CdNi2O4 (I41/amd)

The starting structure is Materials Project mp-756341.

VASP relaxed the atoms and the lattice in PBE+U, with PBE PAW potentials (O, Ni_pv, Cd), a 520 eV cutoff, Gaussian smearing of 0.05 eV, U = 6.2 eV on Ni d and 5×5×5 k-points along the computed cell's own vectors. r2SCAN was run once at that geometry, with no U, from the same starting spins. The spins are collinear and spin–orbit coupling is left out, so no moment has an orbital part. An atom's moment is the part within a sphere round it, so the atoms' moments needn't add up to the cell's. In a test, such moments on V to Ni lay typically 0.2 to 0.4 μB from measured ordered moments. In a test, a search of spin orders like the one below ended with antiparallel spins for three in four known antiferromagnets, and with parallel ones for seven in eight ferromagnets.

Computing times, on virtual CPUs of a shared server
Method | k-points | Work | Runs | Total CPU time
PBE+U (VASP) | 5×5×5 | 1 cell of 14 atoms, relaxed | 12 | 11 h
r2SCAN (VASP) | 5×5×5 | 1 cell of 14 atoms, fixed geometry | 1 | 29 min
A total includes any relaxation, mostly from another method's geometry, and further runs for band edges, spin states, other properties or references, whose cells and meshes can differ.

The PBE+U formation energy is against the pure elements, each relaxed by the same method but with no U on Ni. It includes the fitted corrections of Wang et al. (2021) that the Materials Project uses: −0.687 eV for each O and −2.541 eV for each Ni. In a test on known compounds, such values lay typically 0.05 eV per atom from measured enthalpies, and over 0.18 in one case of ten. It doesn't show whether the crystal is stable against other compounds.

Property | Method and value
Net spin moment of the 14-atom cell | PBE+U gives 4.00 μB, r2SCAN gives 4.00 μB
Formation energy | PBE+U gives −1.100 eV/atom
Volume | PBE+U gives 11.47 Å³ per atom

In PBE+U the state given has parallel spins, and a gap at the computed k-points. Its spins started with sizes of 3 μB on Ni. The crystal was first relaxed from a start with parallel spins, and two other patterns of signs were then tried at that geometry. The first state is the one given. The nearest other had antiparallel spins that cancel, and lay 13 meV per atom of Ni above it. An order that wasn't tried may lie lower. The relaxation kept the symmetry of the atoms and their starting spins. Any distortions of under 0.02 Å were then averaged out.

The crystal is tetragonal (I41/amd). Its 14-atom cell in POSCAR format:
CdNi2O4
1.0
-2.9233 2.9233 4.6986
2.9233 -2.9233 4.6986
2.9233 2.9233 -4.6986
O Ni Cd
8 4 2
Direct
0.1458 0.432 0.2862
0.6042 0.3904 0.7862
0.568 0.8542 0.7138
0.1404 0.8542 0.2862
0.6042 0.818 0.2138
0.1458 0.8596 0.7138
0.182 0.3958 0.7862
0.6096 0.3958 0.2138
0.375 0.625 0.75
0.875 0.625 0.25
0.375 0.125 0.75
0.375 0.625 0.25
0 0 0
0.75 0.25 0.5

Spin moments in μB, in the same order of atoms:
PBE+U: −0.12 −0.12 −0.12 −0.12 −0.12 −0.12 −0.12 −0.12 1.29 1.29 1.29 1.29 0.00 0.00
r2SCAN: 0.02 0.02 0.02 0.02 0.02 0.02 0.02 0.02 0.93 0.93 0.93 0.93 0.01 0.01